Relaxed structures from a DFT study of Y on Ti's site in PbTiO3 (P4mm)

They can include metastable forms and reference structures, such as a clean host or a free molecule. Learned potentials proposed many of the starting structures, and made any amorphous part.

A periodic cell (O36Pb12Ti11Y, atomic moments summing to 0.9 μB), relaxed in r2SCAN:
60
Lattice="7.6846 -3.8423 4.4826 3.8423 7.6846 -4.4826 -3.8423 7.6846 4.4826" pbc="T T T"
O 3.826 5.739 -2.83
Ti 5.766 5.757 -2.411
O 1.93 5.83 -0.62
O 5.82 5.858 -0.637
O 1.883 9.588 -0.602
O 1.945 1.971 -0.549
Pb 7.66 3.852 0.047
Pb 11.462 3.811 0.057
Pb 3.86 3.872 0.065
Pb -0.016 7.695 0.111
Pb 3.847 7.668 0.122
Pb -0.025 11.515 0.086
Pb 3.836 11.551 0.134
Pb 7.609 7.734 0.276
O 1.924 -0.143 1.498
O 4.004 1.934 1.522
O -0.168 1.939 1.571
O 9.55 3.838 1.642
O 1.951 4.007 1.561
O 7.644 5.786 1.643
O 1.91 7.699 1.649
O 1.938 11.507 1.639
O 5.78 -0.014 1.66
O 7.687 1.897 1.669
O 5.8 3.858 1.7
O -0.01 5.772 1.689
O 3.869 5.81 1.684
O -0.006 9.606 1.697
O 3.839 9.584 1.68
O 5.791 7.655 1.819
Ti 5.79 1.918 2.128
Ti 9.597 1.927 2.112
Ti 9.556 5.739 2.114
Ti 1.924 5.795 2.135
Ti 1.923 9.603 2.113
Ti 5.747 9.615 2.126
Y 1.929 1.921 2.155
Ti 5.739 5.732 2.195
O 5.651 -1.853 3.894
O 5.702 1.887 3.904
O -1.849 5.649 3.932
O 1.936 5.753 3.902
O 1.984 9.605 3.863
O 5.729 9.616 3.912
O 5.763 5.713 3.958
O 2.121 1.734 4.295
Pb 7.628 0.037 4.544
Pb 0.048 7.676 4.524
Pb 3.86 7.69 4.579
Pb 3.857 3.841 4.675
O 5.701 0.021 6.128
O 0.019 5.716 6.097
O 5.765 3.843 6.238
O 1.919 3.85 6.217
O 3.842 5.748 6.224
O 5.751 7.677 6.179
O 3.871 1.937 6.314
Ti 1.906 5.79 6.622
Ti 5.786 1.923 6.665
Ti 5.762 5.778 6.656
